Crystal record: CoPd2Au2Cu (Pm)

The starting structure is that of PtPdAu (P3m1), with Pt replaced by equal parts of Co and Cu in one ordered arrangement.

PBE: plane-wave DFT (VASP), gave the structure
PET-OMat-S: machine-learned potential, relaxed for itself

Computing times, on virtual CPUs of a shared server
Method | k-points | One run
PBE (VASP) | 7×13×6 | 3.5 min on 12 CPUs
PET-OMat-S | n/a | under 1 s on 1 CPU
One run is the wall time to compute the 6-atom cell from scratch, at fixed geometry with those k-points, plus any analysis of its bands, orbitals and charges, which differs between methods.

The density of states is a broadened average over interpolated bands, and can be 20% or more from the value at the Fermi level itself. The spins were started parallel, and another order may lie lower.

The crystal is monoclinic (Pm). Its primitive cell in extended XYZ format, in Å:
6
Lattice="0 4.9174 -0.0005 2.7947 0 0 0 0.0573 -6.6249" pbc="T T T"
Co 1.397 3.331 -4.348
Cu 0 0.858 -4.389
Pd 1.397 4.922 -2.329
Pd 0 2.48 -2.336
Au 1.397 1.699 -6.554
Au 0 4.151 -6.546

Property | Method and value
Formation energy (eV/atom) | PBE gives 0.057, PET-OMat-S gives 0.051
Spin moment per atom (μB) | PBE gives 0.37
Volume per atom (Å³) | PBE gives 15.17, PET-OMat-S gives 15.14
Bulk modulus (GPa) | PET-OMat-S gives 146
Density of states at E_F (states/eV per atom) | PBE gives 0.86

It has no band gap in PBE, and the states at the Fermi level are mainly Co d and Pd d. In Quantum ESPRESSO, PBE gives a density of states at E_F of 0.94 states/eV per atom.

At 0 K, PET-OMat-S finds it unstable, with imaginary vibration in a supercell of 24 atoms (down to 54i cm⁻¹). In PBE it is unstable against its elements.